Relaxed structures: ZrSi

The amount of W in ZrSi was varied, by putting it in place of one Zr atom in cells of 32, 16 and 8 atoms. In each cell the atoms and the lattice relaxed.

W substituting for Zr in ZrSi (Pnma), 6.25% W, relaxed in PBEsol (GPAW):
32
Lattice="-6.8985 0 -5.2644 6.8769 0 -5.2358 -0.0108 -7.5287 -5.2501" pbc="T T T"
Si 0.288 -6.588 -12.427
Si -3.202 -6.588 -11.229
Si 3.718 -6.588 -11.206
Zr -1.239 -4.727 -11.175
Zr 1.184 -2.821 -9.851
W -5.688 -6.588 -9.843
Zr 1.194 -6.588 -9.834
Si -3.804 -4.74 -9.78
Si 3.126 -4.696 -9.77
Si -0.312 -4.714 -8.593
Si 6.611 -4.737 -8.61
Si -0.276 -0.91 -8.625
Zr -2.263 -6.588 -8.52
Zr 4.638 -6.588 -8.532
Zr -2.248 -2.827 -8.546
Zr 4.64 -2.82 -8.532
Zr -4.666 -4.71 -7.229
Zr 2.21 -4.707 -7.205
Si -6.608 -2.833 -7.176
Si 0.279 -2.814 -7.161
Zr -4.678 -0.939 -7.219
Zr 2.222 -0.937 -7.214
Si 0.315 -6.588 -7.065
Si -3.162 -2.811 -5.984
Si 3.725 -2.835 -5.97
Zr -1.211 -4.71 -5.902
Zr -1.228 -0.92 -5.925
Zr 5.676 -0.937 -5.887
Zr 1.195 -2.826 -4.601
Si 3.137 -0.95 -4.52
Si -3.793 -0.907 -4.53
Si -0.301 -0.933 -3.343

W substituting for Zr in ZrSi (Pnma), 12.5% W, relaxed in PBEsol (GPAW):
16
Lattice="0.0237 3.7578 5.2212 0.0237 -3.7578 5.2212 6.8369 0 0.0314" pbc="T T T"
Si 6.587 -0.916 1.903
Zr 4.622 0.939 1.981
Zr 2.227 -0.93 3.282
Si 0.319 0.939 3.303
Si 3.708 -2.818 4.518
Si 3.723 0.939 4.532
Zr 5.66 -0.943 4.587
Zr 5.66 2.822 4.587
W 1.233 -2.818 5.889
Zr 1.225 0.939 5.869
Si 3.108 -0.969 5.956
Si 3.108 2.848 5.956
Si 6.611 -0.962 7.125
Zr 4.662 0.939 7.191
Zr 2.251 -0.949 8.503
Si 0.37 0.939 8.609

W substituting for Zr in ZrSi (Pnma), 25% W, relaxed in PBEsol (GPAW):
8
Lattice="0 3.7695 0 0.0561 0 5.1607 6.7112 0 0.0739" pbc="T T T"
W 1.181 0.942 0.641
Si 2.987 2.827 0.752
Si 6.526 2.827 1.904
Zr 4.567 0.942 1.979
Si 0.358 0.942 3.306
Zr 2.207 2.827 3.278
Si 3.654 0.942 4.517
Zr 5.589 2.827 4.561
